Relaxed structures: PbTiO3

In PbTiO3, every O atom was replaced by S or Se. Each began in the structure of PbTiO3, and the atoms and the lattice relaxed within its symmetry.

PbTiO3 (Pm-3m), unstable to distortion according to a learned potential, relaxed in r2SCAN (VASP):
{"group": "Pm-3m", "cell": {"a": 3.94}, "sites": [["O", "3c", 0, 0.5, 0.5], ["Pb", "1a", 0, 0, 0], ["Ti", "1b", 0.5, 0.5, 0.5]]}

PbTiO3 (Pm-3m), unstable to distortion according to a learned potential, relaxed in TPSS (VASP):
{"group": "Pm-3m", "cell": {"a": 3.94}, "sites": [["O", "3c", 0, 0.5, 0.5], ["Pb", "1a", 0, 0, 0], ["Ti", "1b", 0.5, 0.5, 0.5]]}

PbTiS3 (Pm-3m), unstable to distortion according to a learned potential, relaxed in r2SCAN (VASP):
{"group": "Pm-3m", "cell": {"a": 4.76}, "sites": [["Pb", "1a", 0, 0, 0], ["S", "3c", 0, 0.5, 0.5], ["Ti", "1b", 0.5, 0.5, 0.5]]}

PbTiS3 (Pm-3m), unstable to distortion according to a learned potential, relaxed in PBEsol (VASP):
{"group": "Pm-3m", "cell": {"a": 4.703}, "sites": [["Pb", "1a", 0, 0, 0], ["S", "3c", 0, 0.5, 0.5], ["Ti", "1b", 0.5, 0.5, 0.5]]}

PbTiS3 (Pm-3m), unstable to distortion according to a learned potential, relaxed in LDA (GPAW):
{"group": "Pm-3m", "cell": {"a": 4.665}, "sites": [["Pb", "1a", 0, 0, 0], ["S", "3c", 0, 0.5, 0.5], ["Ti", "1b", 0.5, 0.5, 0.5]]}

PbTiS3 (Pm-3m), unstable to distortion according to a learned potential, relaxed in TPSS (VASP):
{"group": "Pm-3m", "cell": {"a": 4.749}, "sites": [["Pb", "1a", 0, 0, 0], ["S", "3c", 0, 0.5, 0.5], ["Ti", "1b", 0.5, 0.5, 0.5]]}

PbTiSe3 (Pm-3m), unstable to distortion according to a learned potential, relaxed in r2SCAN (VASP):
{"group": "Pm-3m", "cell": {"a": 4.996}, "sites": [["Pb", "1a", 0, 0, 0], ["Se", "3c", 0, 0.5, 0.5], ["Ti", "1b", 0.5, 0.5, 0.5]]}

PbTiSe3 (Pm-3m), unstable to distortion according to a learned potential, relaxed in PBEsol (VASP):
{"group": "Pm-3m", "cell": {"a": 4.935}, "sites": [["Pb", "1a", 0, 0, 0], ["Se", "3c", 0, 0.5, 0.5], ["Ti", "1b", 0.5, 0.5, 0.5]]}

PbTiSe3 (Pm-3m), unstable to distortion according to a learned potential, relaxed in LDA (GPAW):
{"group": "Pm-3m", "cell": {"a": 4.888}, "sites": [["Pb", "1a", 0, 0, 0], ["Se", "3c", 0, 0.5, 0.5], ["Ti", "1b", 0.5, 0.5, 0.5]]}

PbTiSe3 (Pm-3m), unstable to distortion according to a learned potential, relaxed in TPSS (VASP):
{"group": "Pm-3m", "cell": {"a": 4.985}, "sites": [["Pb", "1a", 0, 0, 0], ["Se", "3c", 0, 0.5, 0.5], ["Ti", "1b", 0.5, 0.5, 0.5]]}
